Monoclinic NbAsP from first principles

This crystal was modelled from TaAsP (C2/m; itself made from NbAs2 by substitution) by replacing Ta by Nb.

How was it computed?
We optimised the atoms and lattice with plane-wave PBEsol in GPAW, keeping the symmetry. For comparison we relaxed it with the machine-learned potential PET-OMat-S.

Computing times, on virtual CPUs of a shared server
Method | k-points | One run
PBEsol (GPAW) | 12×12×6 | 3.6 min on 8 CPUs
PET-OMat-S | n/a | under 1 s on 1 CPU
One run is the wall time to compute the 6-atom cell from scratch, at fixed geometry with those k-points, plus any analysis of its bands, orbitals and charges, which differs between methods.

The formation energy's elemental references include orthorhombic P.

Where are the atoms?
Monoclinic, C2/m (No. 12), with a = 9.046 Å, b = 3.293 Å, c = 7.667 Å, β = 118.3°
P 4i (0.404, 0, 0.101)
As 4i (0.143, 0, 0.529)
Nb 4i (0.154, 0, 0.189)

What does the calculation predict?
Method | Formation energy (eV/atom) | Volume per atom (Å³) | Bulk modulus (GPa)
PBEsol | −0.683 | 16.76 | n/a
PET-OMat-S | −0.549 | 17.64 | 122

It has no band gap in PBEsol.

What is known of its stability?
At 0 K, PET-OMat-S finds no imaginary vibration in a supercell of 48 atoms.